Crystal record: Cs2KIrBr6 (Fm-3m)

The starting structure is a calculated one from the Open Quantum Materials Database.

The geometry is from HSE06 (our DFT code, 420 eV cutoff) under symmetry constraints. Values from r2SCAN (our DFT code) and the machine-learned potential PET-OMAD-S follow a separate relaxation.

Computing times, on virtual CPUs of a shared AMD EPYC server
Method | k-points | One run
HSE06 (our DFT code) | 4×4×4 | 83 s on 2 CPUs
HSE06 (VASP) | 2×2×2 | not given
r2SCAN (our DFT code) | 4×4×4 | 31 s on 1 CPU
MS-PBEl (VASP) | 4×4×4 | not given
LAK (VASP) | 4×4×4 | not given
PBE0-1/3 (VASP) | 2×2×2 | not given
PET-OMAD-S | n/a | 1.1 s on 1 CPU
One run is the wall time to compute the 10-atom cell from scratch, at fixed geometry with those k-points, plus any analysis of its bands, orbitals and charges, which differs between methods. Semilocal runs correct the energies, forces and stresses of HSE06 (VASP) and PBE0-1/3 (VASP) for a coarse k-mesh, and a single run's time leaves them out.

Spin-orbit coupling is left out of the properties listed below, though the crystal holds Ir. The formation energy's elemental references include the Br2 molecule.

The crystal is cubic (Fm-3m). Its primitive cell in POSCAR format:
Cs2KIrBr6
1.0
0 5.6475 5.6475
5.6475 0 5.6475
5.6475 5.6475 0
K Br Cs Ir
1 6 2 1
Direct
0 0 0
0.7207 0.2793 0.2793
0.2793 0.7207 0.7207
0.2793 0.7207 0.2793
0.7207 0.2793 0.7207
0.2793 0.2793 0.7207
0.7207 0.7207 0.2793
0.25 0.25 0.25
0.75 0.75 0.75
0.5 0.5 0.5

K has 6 Br at 3.16 Å; Ir has 6 Br at 2.49 Å.

Property | HSE06 | r2SCAN | PET-OMAD-S
Band gap (eV) | 3.03 | 1.97 | n/a
Formation energy (eV/atom) | −1.394 | −1.497 | −1.293
Volume per atom (Å³) | 36.02 | 35.25 | 34.03
Bulk modulus (GPa) | n/a | n/a | 18
Harmonic-mean electron mass (m_e) | n/a | 0.657 | n/a
Harmonic-mean hole mass (m_e) | n/a | 2.77 | n/a

In HSE06 the gap is direct; the valence edge is mainly Ir d and Br p; the conduction edge is mainly Ir d. PBE0-1/3 typically makes a semiconductor's gap 1.1 eV too wide. The hybrid PBE0-1/3 in the program VASP disagrees on the band gap, giving 4.56 eV.

At 0 K, HSE06 finds a vibration that is very soft or unstable, though r2SCAN finds no imaginary vibration at the zone centre.